Relaxed structures: SiH4

Biaxial strain was applied to SiH4 in the (111) plane. Positive strain is tensile. The atoms and the rest of the lattice relaxed, so that the only stress is the imposed one.

SiH4 (I-43m), relaxed in rVV10 (our DFT code) (doubtful: two programs disagree under rVV10):
{"group": "I-43m", "cell": {"a": 5.028}, "sites": [["H", "8c", 0.1709, 0.1709, 0.1709], ["Si", "2a", 0, 0, 0]]}

SiH4 (I-43m), relaxed in optPBE-vdW (VASP):
{"group": "I-43m", "cell": {"a": 5.202}, "sites": [["H", "8c", 0.1651, 0.1651, 0.1651], ["Si", "2a", 0, 0, 0]]}

SiH4 (I-43m), relaxed in r2SCAN+rVV10 (VASP):
{"group": "I-43m", "cell": {"a": 5.037}, "sites": [["H", "8c", 0.1697, 0.1697, 0.1697], ["Si", "2a", 0, 0, 0]]}

SiH4 (I-43m), -0.8% biaxial strain in the (111) plane, relaxed in HSE06+D3 (VASP) (doubtful: two programs disagree under rVV10):
{"group": "R3m", "cell": {"a": 7.299, "c": 4.511}, "sites": [["H", "3a", 0, 0, 0.6717], ["H", "9b", 0.2208, 0.1104, 0.1095], ["Si", "3a", 0, 0, 0.9999]]}

SiH4 (I-43m), -0.8% biaxial strain in the (111) plane, relaxed in rVV10 (our DFT code) (doubtful: two programs disagree under rVV10):
{"group": "R3m", "cell": {"a": 7.052, "c": 4.36}, "sites": [["H", "3a", 0, 0, 0.6586], ["H", "9b", 0.2185, 0.437, 0.7805], ["Si", "3a", 0, 0, 0.9999]]}

SiH4 (I-43m), -0.8% biaxial strain in the (111) plane, relaxed in r2SCAN+D3(BJ) (our DFT code) (doubtful: two programs disagree under rVV10):
{"group": "R3m", "cell": {"a": 7.149, "c": 4.419}, "sites": [["H", "3a", 0, 0, 0.6648], ["H", "9b", 0.2207, 0.4413, 0.7784], ["Si", "3a", 0, 0, 0.9999]]}

SiH4 (I-43m), -0.8% biaxial strain in the (111) plane, relaxed in LDA (VASP):
{"group": "R3m", "cell": {"a": 6.641, "c": 4.104}, "sites": [["H", "3a", 0, 0, 0.6345], ["H", "9b", 0.2105, 0.421, 0.7886], ["Si", "3a", 0, 0, 0.9998]]}

SiH4 (I-43m), -0.8% biaxial strain in the (111) plane, relaxed in optPBE-vdW (VASP):
{"group": "R3m", "cell": {"a": 7.301, "c": 4.511}, "sites": [["H", "3a", 0, 0, 0.6701], ["H", "9b", 0.2218, 0.1109, 0.11], ["Si", "3a", 0, 0, 0.9999]]}

SiH4 (I-43m), -0.8% biaxial strain in the (111) plane, relaxed in r2SCAN+rVV10 (VASP):
{"group": "R3m", "cell": {"a": 7.065, "c": 4.364}, "sites": [["H", "3a", 0, 0, 0.6607], ["H", "9b", 0.2193, 0.4386, 0.7798], ["Si", "3a", 0, 0, 0.9999]]}

SiH4 (I-43m), -1.6% biaxial strain in the (111) plane, relaxed in HSE06+D3 (VASP) (doubtful: two programs disagree under rVV10):
{"group": "R3m", "cell": {"a": 7.24, "c": 4.519}, "sites": [["H", "3a", 0, 0, 0.6722], ["H", "9b", 0.2221, 0.4442, 0.776], ["Si", "3a", 0, 0, 0.9998]]}

SiH4 (I-43m), -1.6% biaxial strain in the (111) plane, relaxed in rVV10 (our DFT code) (doubtful: two programs disagree under rVV10):
{"group": "R3m", "cell": {"a": 6.996, "c": 4.368}, "sites": [["H", "3a", 0, 0, 0.659], ["H", "9b", 0.2176, 0.4353, 0.7804], ["Si", "3a", 0, 0, 0.9998]]}

SiH4 (I-43m), -1.6% biaxial strain in the (111) plane, relaxed in r2SCAN+D3(BJ) (our DFT code) (doubtful: two programs disagree under rVV10):
{"group": "R3m", "cell": {"a": 7.091, "c": 4.425}, "sites": [["H", "3a", 0, 0, 0.6653], ["H", "9b", 0.2198, 0.4395, 0.7783], ["Si", "3a", 0, 0, 0.9998]]}

SiH4 (I-43m), -1.6% biaxial strain in the (111) plane, relaxed in LDA (VASP):
{"group": "R3m", "cell": {"a": 6.587, "c": 4.108}, "sites": [["H", "3a", 0, 0, 0.6346], ["H", "9b", 0.2096, 0.4192, 0.7887], ["Si", "3a", 0, 0, 0.9995]]}

SiH4 (I-43m), -1.6% biaxial strain in the (111) plane, relaxed in optPBE-vdW (VASP):
{"group": "R3m", "cell": {"a": 7.242, "c": 4.518}, "sites": [["H", "3a", 0, 0, 0.6705], ["H", "9b", 0.2216, 0.4432, 0.7765], ["Si", "3a", 0, 0, 0.9998]]}

SiH4 (I-43m), -1.6% biaxial strain in the (111) plane, relaxed in r2SCAN+rVV10 (VASP):
{"group": "R3m", "cell": {"a": 7.008, "c": 4.368}, "sites": [["H", "3a", 0, 0, 0.6609], ["H", "9b", 0.2184, 0.4369, 0.7798], ["Si", "3a", 0, 0, 0.9998]]}

SiH4 (I-43m), -2.4% biaxial strain in the (111) plane, relaxed in HSE06+D3 (VASP) (doubtful: two programs disagree under rVV10):
{"group": "R3m", "cell": {"a": 7.181, "c": 4.528}, "sites": [["H", "3a", 0, 0, 0.6728], ["H", "9b", 0.2212, 0.4424, 0.7758], ["Si", "3a", 0, 0, 0.9997]]}

SiH4 (I-43m), -2.4% biaxial strain in the (111) plane, relaxed in rVV10 (our DFT code) (doubtful: two programs disagree under rVV10):
{"group": "R3m", "cell": {"a": 6.939, "c": 4.376}, "sites": [["H", "3a", 0, 0, 0.6596], ["H", "9b", 0.2167, 0.4335, 0.7803], ["Si", "3a", 0, 0, 0.9996]]}

SiH4 (I-43m), -2.4% biaxial strain in the (111) plane, relaxed in r2SCAN+D3(BJ) (our DFT code) (doubtful: two programs disagree under rVV10):
{"group": "R3m", "cell": {"a": 7.033, "c": 4.424}, "sites": [["H", "3a", 0, 0, 0.6651], ["H", "9b", 0.2189, 0.4378, 0.7784], ["Si", "3a", 0, 0, 0.9997]]}

SiH4 (I-43m), -2.4% biaxial strain in the (111) plane, relaxed in LDA (VASP):
{"group": "R3m", "cell": {"a": 6.534, "c": 4.119}, "sites": [["H", "3a", 0, 0, 0.6354], ["H", "9b", 0.2087, 0.4174, 0.7885], ["Si", "3a", 0, 0, 0.9992]]}

SiH4 (I-43m), -2.4% biaxial strain in the (111) plane, relaxed in optPBE-vdW (VASP):
{"group": "R3m", "cell": {"a": 7.183, "c": 4.527}, "sites": [["H", "3a", 0, 0, 0.6711], ["H", "9b", 0.2207, 0.4415, 0.7764], ["Si", "3a", 0, 0, 0.9997]]}

SiH4 (I-43m), -2.4% biaxial strain in the (111) plane, relaxed in r2SCAN+rVV10 (VASP):
{"group": "R3m", "cell": {"a": 6.951, "c": 4.372}, "sites": [["H", "3a", 0, 0, 0.6612], ["H", "9b", 0.2176, 0.4351, 0.7797], ["Si", "3a", 0, 0, 0.9997]]}

SiH4 (I-43m), -2.4% biaxial strain in the (111) plane, other dimensions held, relaxed in HSE06+D3 (VASP) (doubtful: two programs disagree under rVV10):
{"group": "R3m", "cell": {"a": 7.181, "c": 4.506}, "sites": [["H", "3a", 0, 0, 0.6712], ["H", "9b", 0.2212, 0.4424, 0.7763], ["Si", "3a", 0, 0, 0.9998]]}

SiH4 (I-43m), -2.4% biaxial strain in the (111) plane, other dimensions held, relaxed in rVV10 (our DFT code) (doubtful: two programs disagree under rVV10):
{"group": "R3m", "cell": {"a": 6.939, "c": 4.354}, "sites": [["H", "3a", 0, 0, 0.6579], ["H", "9b", 0.2167, 0.4335, 0.7808], ["Si", "3a", 0, 0, 0.9997]]}

SiH4 (I-43m), -2.4% biaxial strain in the (111) plane, other dimensions held, relaxed in r2SCAN+D3(BJ) (our DFT code) (doubtful: two programs disagree under rVV10):
{"group": "R3m", "cell": {"a": 7.033, "c": 4.413}, "sites": [["H", "3a", 0, 0, 0.6643], ["H", "9b", 0.2189, 0.4377, 0.7787], ["Si", "3a", 0, 0, 0.9997]]}

SiH4 (I-43m), -2.4% biaxial strain in the (111) plane, other dimensions held, relaxed in LDA (VASP):
{"group": "R3m", "cell": {"a": 6.534, "c": 4.099}, "sites": [["H", "3a", 0, 0, 0.6337], ["H", "9b", 0.2087, 0.4173, 0.789], ["Si", "3a", 0, 0, 0.9993]]}

SiH4 (I-43m), -2.4% biaxial strain in the (111) plane, other dimensions held, relaxed in optPBE-vdW (VASP):
{"group": "R3m", "cell": {"a": 7.183, "c": 4.507}, "sites": [["H", "3a", 0, 0, 0.6697], ["H", "9b", 0.2207, 0.4415, 0.7768], ["Si", "3a", 0, 0, 0.9998]]}

SiH4 (I-43m), -2.4% biaxial strain in the (111) plane, other dimensions held, relaxed in r2SCAN+rVV10 (VASP):
{"group": "R3m", "cell": {"a": 6.951, "c": 4.361}, "sites": [["H", "3a", 0, 0, 0.6604], ["H", "9b", 0.2176, 0.4351, 0.78], ["Si", "3a", 0, 0, 0.9997]]}
